Crystal record: Ba3SrAu4Sn4 (C2/m)

This crystal was derived from BaAuSn (P63/mmc) by replacing 25% of the Ba by Sr in an ordered pattern.

Method
VASP relaxed the cell in PBEsol, with PBE PAW potentials (Sr_sv, Sn_d, Ba_sv_GW, Au), a 520 eV cutoff, Gaussian smearing of 0.1 eV. A copy was also relaxed with the machine-learned potential PET-MAD-S 1.6.

Computing times, on virtual CPUs of a shared Intel Xeon server
Method | k-points | One run
PBEsol (VASP) | 7×7×7 | 4.6 min on 16 CPUs
r2SCAN (VASP) | 7×7×7 | 9.8 min on 16 CPUs
PET-MAD-S 1.6 | n/a | under 1 s on 1 CPU
One run is the wall time to compute the 12-atom cell from scratch, at fixed geometry with those k-points, plus any analysis of its bands, orbitals and charges, which differs between methods.

The density of states is a broadened average over interpolated bands, and can be 20% or more from the value at the Fermi level itself.

Structure
{"space_group": "C2/m (No. 12)", "abc_angstrom": [20.511, 4.696, 8.118], "angles": [90, 113.25, 90], "sites": [["Sn", "4i", 0.3782, 0, 0.0434], ["Sn", "4i", 0.1261, 0, 0.4577], ["Sr", "2a", 0, 0, 0], ["Ba", "2d", 0, 0.5, 0.5], ["Ba", "4i", 0.2495, 0, 0.2489], ["Au", "4i", 0.1195, 0, 0.7882], ["Au", "4i", 0.6179, 0, 0.2844]]}

Properties
Property | Method and value
Formation energy (eV/atom) | PBEsol gives −0.692, PET-MAD-S 1.6 gives −0.799
Volume per atom (Å³) | PBEsol gives 29.93, PET-MAD-S 1.6 gives 30.98
Bulk modulus (GPa) | PET-MAD-S 1.6 gives 45
Density of states within 0.4 eV of E_F (states/eV per atom) | PBEsol gives 0.78

It has no band gap in PBEsol.

Stability
At 0 K, PET-MAD-S 1.6 finds no imaginary vibration in a supercell of 48 atoms.